Mg2Ge2P3As (Amm2)

Mg2Ge2P3As was modelled from Mg2Sn2P3As (C2) by replacing Sn by Ge, then rearranging the Mg and Ge atoms into a pattern of space group P1.

Our DFT code relaxed the cell in r2SCAN, with our DFT code's soft PAW datasets, plane waves to 500 eV, Gaussian smearing of 0.1 eV. A copy was also relaxed with PBEsol (our DFT code) and the machine-learned potential PET-MAD-S 1.6.

Computing times, on virtual CPUs of a shared AMD EPYC server
Method | k-points | One run
r2SCAN (our DFT code) | 5×5×4 | 3.5 min on 1 CPU
r2SCAN (VASP) | 5×5×4 | not given
PBEsol (our DFT code) | 5×5×4 | 1.9 min on 1 CPU
r2SCAN+SOC (our DFT code) | 5×5×4 | 3.1 min on 4 CPUs
HSE06 (VASP) | 3×3×2 | not given
PET-MAD-S 1.6 | n/a | under 1 s on 1 CPU
One run is the wall time to compute the 16-atom cell from scratch, at fixed geometry with those k-points, plus any analysis of its bands, orbitals and charges, which differs between methods.

The formation energy's elemental references include orthorhombic P. The density of states is a broadened average over interpolated bands, and can be 20% or more from the value at the Fermi level itself.

data_Mg2Ge2P3As
_symmetry_space_group_name_H-M 'Amm2'
_symmetry_Int_Tables_number 38
_cell_length_a 8.18
_cell_length_b 7.987
_cell_length_c 11.318
_cell_angle_alpha 90
_cell_angle_beta 90
_cell_angle_gamma 90
loop_
_atom_site_label
_atom_site_fract_x
_atom_site_fract_y
_atom_site_fract_z
Mg1 0.2457 0 0.4934
Ge1 0.2579 0 0.0051
Ge2 0.5 0.2345 0.2358
Mg2 0 0.2268 0.2484
P1 0 0 0.3852
P2 0.5 0 0.8617
P3 0.2645 0.243 0.1207
As1 0.5 0 0.3685
As2 0 0 0.8856

Property | r2SCAN | PBEsol | PET-MAD-S 1.6
Formation energy (eV/atom) | −0.265 | −0.164 | −0.276
Volume per atom (Å³) | 23.11 | 22.97 | 23.26
Bulk modulus (GPa) | n/a | n/a | 56
Density of states within 0.4 eV of E_F (states/eV per atom) | 0.17 | 0.21 | n/a

It has no band gap in r2SCAN, and the states at the Fermi level are mainly P p and As p.

At 0 K, PET-MAD-S 1.6 finds no imaginary vibration in a supercell of 64 atoms. In r2SCAN another ordering, of space group C2, lies 125 meV/atom lower.